Relaxed structures: AgTaS3

In AgTaS3, one Ta atom in 6 was replaced by Zr or Re. All runs used one cell of 30 atoms, in which the atoms and the lattice relaxed.

Zr substituting for Ta in AgTaS3 (Cmcm), 1 in 6, relaxed in PBE:
{"group": "Amm2", "cell": {"a": 7.82, "b": 10.319, "c": 14.141}, "sites": [["Ag", "4c", 0.2542, 0, 0.3361], ["Ag", "8f", 0.252, 0.1724, 0.8346], ["S", "2a", 0, 0, 0.438], ["S", "2b", 0.5, 0, 0.2287], ["S", "4c", 0.1769, 0, 0.6591], ["S", "4c", 0.3204, 0, 0.0067], ["S", "4d", 0, 0.1647, 0.9366], ["S", "4e", 0.5, 0.1734, 0.7312], ["S", "8f", 0.1791, 0.1661, 0.1598], ["S", "8f", 0.3167, 0.1739, 0.5045], ["Ta", "2a", 0, 0, 0.0709], ["Ta", "4d", 0, 0.1675, 0.5711], ["Ta", "4e", 0.5, 0.1659, 0.0956], ["Zr", "2b", 0.5, 0, 0.5934]]}

Re substituting for Ta in AgTaS3 (Cmcm), 1 in 6, relaxed in PBE:
{"group": "Amm2", "cell": {"a": 7.738, "b": 10.047, "c": 14.413}, "sites": [["Ag", "4c", 0.2583, 0, 0.3363], ["Ag", "8f", 0.2522, 0.1671, 0.8347], ["Re", "2b", 0.5, 0, 0.6028], ["S", "2a", 0, 0, 0.4365], ["S", "2b", 0.5, 0, 0.2276], ["S", "4c", 0.181, 0, 0.6586], ["S", "4c", 0.3211, 0, 0.0076], ["S", "4d", 0, 0.1682, 0.9377], ["S", "4e", 0.5, 0.1648, 0.728], ["S", "8f", 0.1801, 0.1679, 0.1584], ["S", "8f", 0.3235, 0.16, 0.5056], ["Ta", "2a", 0, 0, 0.0705], ["Ta", "4d", 0, 0.1658, 0.5687], ["Ta", "4e", 0.5, 0.1713, 0.097]]}
